BaS2O (Aea2)

BaS2O was derived from BaO3 (Aea2) by replacing 66.7% of the O by S in an ordered pattern.

How was it computed?
The geometry is from HSE06 (VASP, 520 eV cutoff) under symmetry constraints. Single-point runs followed with rSCAN (Quantum ESPRESSO). Values from r2SCAN (VASP) follow a separate relaxation.

Computing times, on virtual CPUs of a shared AMD EPYC server
Method | k-points | One run
HSE06 (VASP) | 3×3×3 | not given
r2SCAN (VASP) | 5×6×6 | not given
rSCAN (Quantum ESPRESSO) | 5×6×6 | 4.8 min on 8 CPUs
DD-PBE0 (VASP) | 3×3×3 | not given
One run is the wall time to compute the 8-atom cell from scratch, at fixed geometry with those k-points, plus any analysis of its bands, orbitals and charges, which differs between methods. One run of DD-PBE0 (VASP) leaves out the run for its permittivity. Semilocal runs correct the energies, forces and stresses of HSE06 (VASP) for a coarse k-mesh, and a single run's time leaves them out.

The cell's proportions changed by 38% as it relaxed. A machine-learned potential finds that this structure, once disturbed, distorts and gains at least 341 meV per atom. The formation energy's elemental references include the S8 molecule. The HSE06 k-mesh is coarse, which can put its gap about 0.05 eV off.

Where are the atoms?
The crystal is orthorhombic (Aea2). Its primitive cell in extended XYZ format, in Å:
8
Lattice="8.2514 0 0 0 4.002 3.2811 0 -4.002 3.2811" pbc="T T T"
O 0 0 2.974
O 4.126 0 6.256
S 1.053 0.964 3.913
S 7.198 -0.964 3.913
S 3.072 -3.038 3.913
S 5.179 3.038 3.913
Ba 0 0 0.223
Ba 4.126 0 3.504

What does the calculation predict?
Method | Band gap (eV) | Formation energy (eV/atom) | Volume per atom (Å³) | Harmonic-mean hole mass (m_e)
HSE06 | 2.45 | −1.167 | 27.09 | n/a
r2SCAN | 1.37 | −1.231 | 26.94 | 1.23
rSCAN | 1.37 | n/a | n/a | n/a

In HSE06 the valence edge is mainly S p and O p. Local-orbital LDA in the program SIESTA has no result, as its relaxation didn't settle in 14 steps. The machine-learned potential MACE-MPA-0 has no result, as it relaxes the crystal to another structure.

What is known of its stability?
At 0 K, PBEsol in the program VASP finds it unstable, with imaginary vibration at the zone centre (down to 52i cm⁻¹).